Relaxed structures: TiNiSi4

One point defect at a time was put into TiNiSi4: Ni-on-Si antisite (next to 1 Ni, 3 Si and 3 Ti); Ti vacancy; B interstitial. The perfect cell has 36 atoms. Its lattice was held, and the atoms relaxed.

A neutral Ni-on-Si antisite (next to 1 Ni, 3 Si and 3 Ti) in TiNiSi4 (C2/m), 36-atom cell, relaxed in r2SCAN:
36
Lattice="0 6.3574 0 -5.5056 3.1787 0 0 -2.1191 15.0158" pbc="T T T"
Si -1.842 1.057 0.541
Si -3.67 4.245 0.544
Si -5.499 7.414 0.541
Ti -3.67 2.121 2.157
Ti 0 2.118 2.156
Ti -1.835 5.297 2.156
Si -0.004 -0.002 3.618
Si -1.832 3.177 3.618
Si -3.67 6.363 3.617
Si -3.67 2.125 4.889
Si -5.501 5.295 4.888
Si -1.84 5.295 4.888
Ni -0.008 -0.004 5.901
Ni -1.827 3.175 5.901
Ni -3.67 6.366 5.901
Si -1.836 1.06 6.799
Si -3.67 4.238 6.762
Si 0 4.238 6.799
Si -0.01 -0.006 8.227
Si -1.825 3.172 8.227
Si -3.67 6.367 8.227
Ni -3.67 4.237 9.017
Ni -1.835 1.059 9.103
Ni 0 4.237 9.103
Si -3.67 2.219 10.2
Si -5.418 5.247 10.201
Si -1.923 5.247 10.201
Si -1.835 1.059 11.368
Ni -3.67 4.236 11.436
Si 0 4.237 11.368
Ti -3.67 2.138 12.868
Ti -5.49 5.29 12.868
Ti -1.851 5.29 12.868
Si -0.006 -0.003 14.443
Si -1.829 3.175 14.443
Si -3.67 6.367 14.441

A neutral Ni-on-Si antisite (next to 1 Ni, 3 Si and 3 Ti) in TiNiSi4 (C2/m), 36-atom cell, relaxed in PBEsol:
36
Lattice="0 6.3284 0 -5.4806 3.1642 0 0.0001 -2.1094 15.0015" pbc="T T T"
Si -1.833 1.052 0.551
Si -3.654 4.226 0.553
Si -5.474 7.38 0.551
Ti -3.654 2.111 2.142
Ti 0 2.108 2.142
Ti -1.827 5.273 2.142
Si -0.004 -0.002 3.592
Si -1.823 3.162 3.592
Si -3.654 6.334 3.592
Si -3.654 2.116 4.868
Si -5.475 5.271 4.867
Si -1.832 5.271 4.867
Ni -0.008 -0.004 5.887
Ni -1.818 3.16 5.887
Ni -3.654 6.338 5.887
Si -1.827 1.055 6.793
Si -3.654 4.219 6.751
Si 0 4.219 6.793
Si -0.013 -0.008 8.224
Si -1.813 3.156 8.224
Si -3.654 6.342 8.224
Ni -3.654 4.217 9.008
Ni -1.827 1.054 9.11
Ni 0 4.218 9.11
Si -3.654 2.215 10.206
Si -5.388 5.22 10.207
Si -1.919 5.22 10.207
Si -1.827 1.054 11.382
Ni -3.654 4.217 11.434
Si 0 4.218 11.382
Ti -3.654 2.123 12.868
Ti -5.469 5.268 12.868
Ti -1.838 5.268 12.868
Si -0.005 -0.003 14.417
Si -1.822 3.162 14.417
Si -3.654 6.337 14.416

A neutral Ti vacancy in TiNiSi4 (C2/m), 36-atom cell, relaxed in r2SCAN:
35
Lattice="0 6.3574 0 -5.5056 3.1787 0 0 -2.1191 15.0158" pbc="T T T"
Si -1.836 1.058 0.533
Si -3.67 4.237 0.533
Si 0 4.238 0.458
Ti -3.683 2.112 2.144
Ti -1.823 5.29 2.144
Ti 0 2.132 2.15
Si 0 0.009 3.613
Si -1.841 3.176 3.614
Si -3.665 6.354 3.614
Si -3.672 2.119 4.864
Si 0 2.121 4.868
Si -1.834 5.298 4.864
Ni 0 -0.003 5.91
Ni -1.84 3.182 5.909
Ni -3.665 6.36 5.909
Si -1.83 1.063 6.797
Si -3.675 4.242 6.797
Si 0 4.233 6.797
Si 0 -0.006 8.226
Si -1.842 3.182 8.225
Si -3.663 6.361 8.225
Ni -1.834 1.061 9.111
Ni -3.672 4.24 9.111
Ni 0 4.236 9.109
Si -3.671 2.12 10.185
Si 0 2.119 10.195
Si -1.835 5.298 10.185
Si -1.784 1.088 11.43
Si 0 4.176 11.43
Si -3.722 4.267 11.43
Ti -3.671 2.119 12.872
Ti -1.835 5.298 12.872
Si 0 0.007 14.427
Si -1.829 3.175 14.426
Si -3.677 6.354 14.426

A neutral Ti vacancy in TiNiSi4 (C2/m), 36-atom cell, relaxed in PBEsol:
35
Lattice="0 6.3284 0 -5.4806 3.1642 0 0.0001 -2.1094 15.0015" pbc="T T T"
Si -1.828 1.053 0.529
Si -3.653 4.217 0.529
Si 0 4.218 0.493
Ti -3.665 2.102 2.123
Ti 0 2.122 2.129
Ti -1.815 5.266 2.123
Si 0 0.01 3.585
Si -1.832 3.16 3.586
Si -3.648 6.325 3.586
Si -3.656 2.108 4.844
Si 0 2.112 4.849
Si -1.824 5.272 4.844
Ni 0 -0.003 5.896
Ni -1.833 3.167 5.896
Ni -3.648 6.331 5.896
Si -1.822 1.058 6.795
Si -3.658 4.222 6.795
Si 0 4.214 6.793
Si 0 -0.007 8.227
Si -1.835 3.168 8.227
Si -3.646 6.332 8.227
Ni -1.829 1.054 9.121
Ni -3.651 4.219 9.121
Ni 0 4.222 9.118
Si -3.654 2.11 10.206
Si 0 2.11 10.151
Si -1.826 5.274 10.206
Si -1.745 1.101 11.462
Si 0 4.122 11.461
Si -3.735 4.265 11.462
Ti -3.655 2.11 12.867
Ti -1.826 5.274 12.867
Si 0 0.025 14.384
Si -1.805 3.151 14.382
Si -3.676 6.315 14.382

A neutral B interstitial in TiNiSi4 (C2/m), 36-atom cell, relaxed in r2SCAN:
37
Lattice="0 6.3574 0 -5.5056 3.1787 0 0 -2.1191 15.0158" pbc="T T T"
Si -1.885 1.031 0.577
Si -3.72 4.21 0.597
Si -0.05 4.21 0.577
Ti -3.72 1.964 2.203
Ti -0.16 2.154 2.202
Ti -1.774 5.332 2.202
B -3.72 4.21 2.642
Si -5.453 3.209 3.619
Si -1.987 3.209 3.619
Si -3.72 6.209 3.62
Si -3.72 2.025 4.967
Si -0.107 2.123 4.965
Si -1.828 5.302 4.965
Ni -0.016 -0.009 5.929
Ni -1.918 3.17 5.929
Ni -3.72 6.288 5.929
Si -1.886 1.031 6.772
Si -3.72 4.208 6.843
Si -0.048 4.21 6.772
Si -0.045 -0.024 8.256
Si -1.89 3.155 8.256
Si -3.72 6.32 8.255
Ni -1.887 1.032 9.103
Ni -3.72 4.208 9.147
Ni -0.047 4.211 9.103
Si -3.72 2.089 10.146
Si -0.051 2.091 10.142
Si -1.883 5.27 10.142
Si -1.887 1.032 11.41
Si -3.72 4.207 11.428
Si -0.047 4.211 11.41
Ti -3.72 2.084 12.907
Ti -0.056 2.094 12.876
Ti -1.878 5.273 12.876
Si -0.066 -0.018 14.497
Si -1.869 3.161 14.497
Si -3.72 6.308 14.496

A neutral B interstitial in TiNiSi4 (C2/m), 36-atom cell, relaxed in PBEsol:
37
Lattice="0 6.3284 0 -5.4806 3.1642 0 0 -2.1094 15.0015" pbc="T T T"
Si -1.875 1.027 0.585
Si -3.703 4.19 0.604
Si -0.05 4.191 0.585
Ti -3.703 1.953 2.184
Ti -0.16 2.145 2.183
Ti -1.766 5.309 2.184
B -3.703 4.19 2.649
Si -5.433 3.191 3.593
Si -1.973 3.191 3.593
Si -3.703 6.187 3.594
Si -3.703 2.016 4.943
Si -0.106 2.113 4.941
Si -1.82 5.277 4.941
Ni -0.016 -0.009 5.913
Ni -1.91 3.155 5.913
Ni -3.703 6.259 5.913
Si -1.877 1.026 6.769
Si -3.703 4.189 6.834
Si -0.048 4.19 6.769
Si -0.045 -0.023 8.248
Si -1.881 3.141 8.248
Si -3.703 6.292 8.248
Ni -1.878 1.028 9.107
Ni -3.703 4.189 9.148
Ni -0.047 4.192 9.107
Si -3.703 2.08 10.156
Si -0.051 2.082 10.153
Si -1.875 5.246 10.153
Si -1.879 1.029 11.423
Si -3.703 4.187 11.44
Si -0.046 4.193 11.423
Ti -3.703 2.073 12.91
Ti -0.056 2.085 12.877
Ti -1.869 5.25 12.877
Si -0.066 -0.017 14.47
Si -1.86 3.147 14.47
Si -3.703 6.277 14.469
